Relaxed structures: Zn2SeTe

A uniaxial stress strained Zn2SeTe along [0001]. Positive strain is tensile. The atoms and the rest of the lattice relaxed, so that the only stress is the imposed one.

Zn2SeTe (P3m1), +1% uniaxial strain along [0001], relaxed in PBE (VASP):
{"group": "P3m1", "cell": {"a": 4.203, "c": 6.984}, "sites": [["Se", "1a", 0, 0, 0.875], ["Te", "1c", "2/3", "1/3", 0.3723], ["Zn", "1a", 0, 0, 0.5175], ["Zn", "1c", "2/3", "1/3", 0.9869]]}

Zn2SeTe (P3m1), +2% uniaxial strain along [0001], relaxed in PBE (VASP):
{"group": "P3m1", "cell": {"a": 4.194, "c": 7.053}, "sites": [["Se", "1a", 0, 0, 0.8741], ["Te", "1c", "2/3", "1/3", 0.3717], ["Zn", "1a", 0, 0, 0.5181], ["Zn", "1c", "2/3", "1/3", 0.9878]]}

Zn2SeTe (P3m1), +3% uniaxial strain along [0001], relaxed in PBE (VASP):
{"group": "P3m1", "cell": {"a": 4.186, "c": 7.123}, "sites": [["Se", "1a", 0, 0, 0.8733], ["Te", "1c", "2/3", "1/3", 0.3712], ["Zn", "1a", 0, 0, 0.5188], ["Zn", "1c", "2/3", "1/3", 0.9885]]}

Zn2SeTe (P3m1), +3% uniaxial strain along [0001], other dimensions held, relaxed in PBE (VASP):
{"group": "P3m1", "cell": {"a": 4.212, "c": 7.123}, "sites": [["Se", "1a", 0, 0, 0.8736], ["Te", "1c", "2/3", "1/3", 0.3718], ["Zn", "1a", 0, 0, 0.5181], ["Zn", "1c", "2/3", "1/3", 0.9881]]}
